Monoclinic PbSi7C8 from first principles

PbSi7C8 was built from SnSi7C8 (Pm; itself made from SiC by substitution) by replacing Sn by Pb.

Method
Structure relaxed by r2SCAN in our DFT code. Also run on that structure: the hybrid HSE06@PBE (GPAW). Relaxed separately: PBEsol (our DFT code).

Computing times, on virtual CPUs of a shared Intel Xeon (Granite Rapids) server
Method | k-points | One run
r2SCAN (our DFT code) | 5×8×3 | 2.6 min on 1 CPU
PBEsol (our DFT code) | 5×8×3 | 1.7 min on 1 CPU
TPSS (VASP) | 5×8×3 | not given
HSE06@PBE (GPAW) | 3×4×2 | not given
One run is the wall time to compute the 16-atom cell from scratch, at fixed geometry with those k-points, plus any analysis of its bands, orbitals and charges, which differs between methods.

Spin-orbit coupling is left out of the properties listed below, though the crystal holds Pb. The formation energy's elemental references include diamond-cubic C.

Properties
Band gap (eV): r2SCAN gives 1.22, HSE06@PBE gives 1.80, PBEsol gives 0.85
Formation energy (eV/atom): r2SCAN gives −0.031, PBEsol gives 0.041
Volume per atom (Å³): r2SCAN gives 11.18, PBEsol gives 11.16
Mean static permittivity: r2SCAN gives 11.1
Bulk modulus (GPa): PBEsol gives 202

In r2SCAN the gap is indirect; the valence edge is mainly C p.

Stability
At 0 K, r2SCAN finds no imaginary vibration at the zone centre.

Structure
The crystal is monoclinic, Pm (No. 6), with a = 5.473 Å, b = 3.148 Å, c = 10.385 Å, β = 90.0°. Its sites are C 1b (0.134, 1/2, 0.7607), 1a (0.331, 0, 0.2442), 1a (0.000, 0, 0.5011), 1a (0.001, 0, 0.0065), 1a (0.702, 0, 0.7702), 1b (0.837, 1/2, 0.2472), 1b (1/2, 1/2, 0.4724), 1b (0.499, 1/2, 0.0030); Si 1b (0.161, 1/2, 0.9441), 1a (0.329, 0, 0.4258), 1a (0.998, 0, 0.6938), 1a (0.001, 0, 0.1868), 1a (0.671, 0, 0.9465), 1b (0.837, 1/2, 0.4317), 1b (0.499, 1/2, 0.1867); Pb 1b (0.499, 1/2, 0.6833).